Orthorhombic PbHgTe2 from first principles

This crystal was modelled from PbCdSe2 (Pmn21; itself made from InS by substitution) by replacing Se by Te, then replacing Cd by Hg.

How was it computed?
We optimised the atoms and lattice with plane-wave rev-vdW-DF2 in Quantum ESPRESSO, keeping the symmetry. We then ran the hybrid HSE06@PBE (GPAW) and GLLB-SC (GPAW) on the result.

Computing times, on virtual CPUs of a shared server
Method | k-points | One run
rev-vdW-DF2 (Quantum ESPRESSO) | 5×5×2 | not given
GLLB-SC (GPAW) | 5×5×2 | 1.9 min on 2 CPUs
HSE06@PBE (GPAW) | 3×3×1 | 55 s on 2 CPUs
One run is the wall time to compute the 8-atom cell from scratch, at fixed geometry with those k-points, plus any analysis of its bands, orbitals and charges, which differs between methods.

A machine-learned potential finds that this structure, once disturbed, distorts and gains at least 47 meV per atom. The HSE06@PBE k-mesh misses a band edge, which was reached by a step of 0.27 eV along the rev-vdW-DF2 bands. Spin-orbit coupling is left out of the properties listed below, though the crystal holds Hg, Pb and Te.

Where are the atoms?
data_PbHgTe2
_symmetry_space_group_name_H-M 'Pmn21'
_symmetry_Int_Tables_number 31
_cell_length_a 4.573
_cell_length_b 4.765
_cell_length_c 12.795
_cell_angle_alpha 90
_cell_angle_beta 90
_cell_angle_gamma 90
loop_
_atom_site_label
_atom_site_fract_x
_atom_site_fract_y
_atom_site_fract_z
Te1 0 0.5195 0.3894
Te2 0 0.0445 0.6321
Hg1 0 0.8046 0.8329
Pb1 0 0.5172 0.1456

What does the calculation predict?
Property | Method and value
Band gap (eV) | rev-vdW-DF2 gives 0.69, HSE06@PBE gives 1.15, GLLB-SC gives 1.27
Formation energy (eV/atom) | rev-vdW-DF2 gives −0.117
Volume per atom (Å³) | rev-vdW-DF2 gives 34.85
Harmonic-mean electron mass (m_e) | GLLB-SC gives 1.055

In rev-vdW-DF2 the gap is indirect; the valence edge is mainly Te p; the conduction edge is mainly Te p. Local-orbital LDA in the program CP2K disagrees on the harmonic-mean electron mass, giving 0.615 m_e. All-electron LDA in the program FLEUR disagrees on the harmonic-mean electron mass, giving 0.780 m_e.